Computed properties of VZrS3Se (Cm)

This crystal was built from HfZrS3Se (Cm; itself made from HfS2 by substitution) by replacing Hf by V.

Structure relaxed by r2SCAN+D3(BJ) in our DFT code. Also run on that structure: PBEsol+SOC (VASP). Relaxed separately: rVV10 (our DFT code) and the hybrid HSE06+D3(BJ) (our DFT code).

Computing times, on virtual CPUs of a shared AMD EPYC server
Method | k-points | One run
r2SCAN+D3(BJ) (our DFT code) | 10×6×10 | 2.3 min on 2 CPUs
rVV10 (our DFT code) | 10×6×10 | 1.9 min on 1 CPU
PBEsol+SOC (VASP) | 10×6×10 | not given
r2SCAN+D3(BJ)-ATM (our DFT code) | 10×6×10 | 97 s on 2 CPUs
HSE06+D3(BJ) (our DFT code) | 10×6×10 | 2.3 min on 12 CPUs
PBEsol+DMFT (w2dynamics) | 10×6×10 | not given
One run is the wall time to compute the 6-atom cell from scratch, at fixed geometry with those k-points, plus any analysis of its bands, orbitals and charges, which differs between methods. DMFT's k-points and times are for primitive cells, which can have fewer atoms, and one run covers its bands and all the iterations of its loop.

r2SCAN+D3(BJ) tends to overstate a metal's moments. The formation energy's elemental references include the S8 molecule. HSE06+D3(BJ) (our DFT code): In tests on layered crystals, this functional made a layer's own lattice about 1% too small, and put the layers about 3% too close. HSE06+D3(BJ) tends to make a metal's bands too wide and its moments too large, so a GGA is often nearer to measurement. The density of states is a broadened average over interpolated bands, and can be 20% or more from the value at the Fermi level itself. Bulk VZrS3Se was computed with parallel spins. At its relaxed geometry under rVV10, the lower of two antiparallel starts ends within 15 meV per magnetic atom, so the true order is left open.

The crystal is monoclinic (Cm). Its primitive cell in fractional coordinates:
a, b, c = 3.532, 6.078, 6.796 Å; α, β, γ = 63.97°, 105.06°, 90°
S 0.3755 0.9366 0.751
S 0.6228 0.0544 0.2456
S 0.8792 0.4696 0.7585
Se 0.1305 0.5161 0.2611
Zr 0.998 0.0118 0.996
V 0.4939 0.5115 0.9879

Property | r2SCAN+D3(BJ) | rVV10 | PBEsol+SOC | HSE06+D3(BJ)
Formation energy (eV/atom) | −1.355 | −1.192 | n/a | −1.371
Spin moment per atom (μB) | 0.17 | 0.17 | 0.17 | 0.17
Volume per atom (Å³) | 20.92 | 21.24 | n/a | 19.82
Density of states at E_F (states/eV per atom) | 0.32 | 0.51 | 0.52 | n/a
Highest phonon at Γ (cm⁻¹) | 352 | 328 | n/a | n/a

It has no band gap in r2SCAN+D3(BJ). Dynamical mean-field theory (PBEsol+DMFT in w2dynamics; U = 4.9 eV and J = 0.64 eV on V d; a static U of 3 eV on S p and 3 eV on Se p) describes the paramagnet at 600 K. Such results depend on U and J, and some true Mott insulators stay metals. The paramagnet is a Fermi liquid. It has a mass enhancement of 1.8 and unscreened d moments of up to 0.9 μB.

At 0 K, r2SCAN+D3(BJ) finds no imaginary vibration at the zone centre, though rVV10 finds a vibration that is very soft or unstable.